Relaxed structures: BaIr

In BaIr, a fraction x of the Ba atoms was replaced by Sr. Every composition used one cell of 8 atoms with 4 of these sites, and the atoms and the lattice relaxed.

BaIr (Pnma), relaxed in PBEsol (VASP):
{"group": "Pnma", "cell": {"a": 8.876, "b": 4.591, "c": 5.779}, "sites": [["Ba", "4c", 0.1759, 0.25, 0.0673], ["Ir", "4c", 0.0193, 0.25, 0.5563]]}

BaIr (Pnma), relaxed in BEEF-vdW (VASP):
{"group": "Pnma", "cell": {"a": 9.072, "b": 4.675, "c": 5.949}, "sites": [["Ba", "4c", 0.1768, 0.25, 0.0716], ["Ir", "4c", 0.0195, 0.25, 0.5563]]}

Ba3SrIr4 (Pm), relaxed in PBEsol (VASP):
{"group": "Pm", "cell": {"a": 5.747, "b": 4.568, "c": 8.802, "beta": 90.68}, "sites": [["Ba", "1a", 0.568, 0, 0.6755], ["Ba", "1b", 0.0697, 0.5, 0.8269], ["Ba", "1b", 0.4285, 0.5, 0.3213], ["Ir", "1a", 0.0543, 0, 0.5168], ["Ir", "1a", 0.4484, 0, 0.0217], ["Ir", "1b", 0.5651, 0.5, 0.9824], ["Ir", "1b", 0.9393, 0.5, 0.4768], ["Sr", "1a", 0.9268, 0, 0.1787]]}

Ba3SrIr4 (Pm), relaxed in BEEF-vdW (VASP):
{"group": "Pm", "cell": {"a": 5.905, "b": 4.655, "c": 8.983, "beta": 90.78}, "sites": [["Ba", "1a", 0.572, 0, 0.6762], ["Ba", "1b", 0.0737, 0.5, 0.8266], ["Ba", "1b", 0.4242, 0.5, 0.3202], ["Ir", "1a", 0.0536, 0, 0.5161], ["Ir", "1a", 0.4494, 0, 0.0222], ["Ir", "1b", 0.5658, 0.5, 0.9824], ["Ir", "1b", 0.9388, 0.5, 0.4765], ["Sr", "1a", 0.9226, 0, 0.1796]]}

BaSrIr2 (Pmc21), relaxed in PBEsol (VASP):
{"group": "Pmc2_1", "cell": {"a": 4.549, "b": 5.716, "c": 8.712}, "sites": [["Ba", "2b", 0.5, 0.3242, 0.3239], ["Ir", "2a", 0, 0.3, 0.0191], ["Ir", "2b", 0.5, 0.1812, 0.9787], ["Sr", "2a", 0, 0.1756, 0.6783]]}

BaSrIr2 (Pmc21), relaxed in BEEF-vdW (VASP):
{"group": "Pmc2_1", "cell": {"a": 4.635, "b": 5.865, "c": 8.883}, "sites": [["Ba", "2b", 0.5, 0.3278, 0.3234], ["Ir", "2a", 0, 0.2987, 0.019], ["Ir", "2b", 0.5, 0.1801, 0.9785], ["Sr", "2a", 0, 0.172, 0.6791]]}

BaSr3Ir4 (Pm), relaxed in PBEsol (VASP):
{"group": "Pm", "cell": {"a": 5.667, "b": 4.532, "c": 8.627, "beta": 90.68}, "sites": [["Ba", "1b", 0.0741, 0.5, 0.1755], ["Ir", "1a", 0.0585, 0, 0.4827], ["Ir", "1a", 0.4455, 0, 0.9773], ["Ir", "1b", 0.5664, 0.5, 0.0186], ["Ir", "1b", 0.9362, 0.5, 0.5233], ["Sr", "1a", 0.5749, 0, 0.3256], ["Sr", "1a", 0.9224, 0, 0.819], ["Sr", "1b", 0.422, 0.5, 0.6779]]}

BaSr3Ir4 (Pm), relaxed in BEEF-vdW (VASP):
{"group": "Pm", "cell": {"a": 5.796, "b": 4.619, "c": 8.792, "beta": 90.75}, "sites": [["Ba", "1b", 0.0768, 0.5, 0.1762], ["Ir", "1a", 0.0577, 0, 0.4831], ["Ir", "1a", 0.4459, 0, 0.977], ["Ir", "1b", 0.5666, 0.5, 0.0177], ["Ir", "1b", 0.9357, 0.5, 0.5243], ["Sr", "1a", 0.5774, 0, 0.3251], ["Sr", "1a", 0.9201, 0, 0.8184], ["Sr", "1b", 0.4197, 0.5, 0.6782]]}

SrIr (Pnma), relaxed in PBEsol (VASP):
{"group": "Pnma", "cell": {"a": 8.539, "b": 4.509, "c": 5.63}, "sites": [["Ir", "4c", 0.0209, 0.25, 0.5626], ["Sr", "4c", 0.1776, 0.25, 0.079]]}

SrIr (Pnma), relaxed in BEEF-vdW (VASP):
{"group": "Pnma", "cell": {"a": 8.693, "b": 4.598, "c": 5.741}, "sites": [["Ir", "4c", 0.0209, 0.25, 0.5623], ["Sr", "4c", 0.178, 0.25, 0.0805]]}
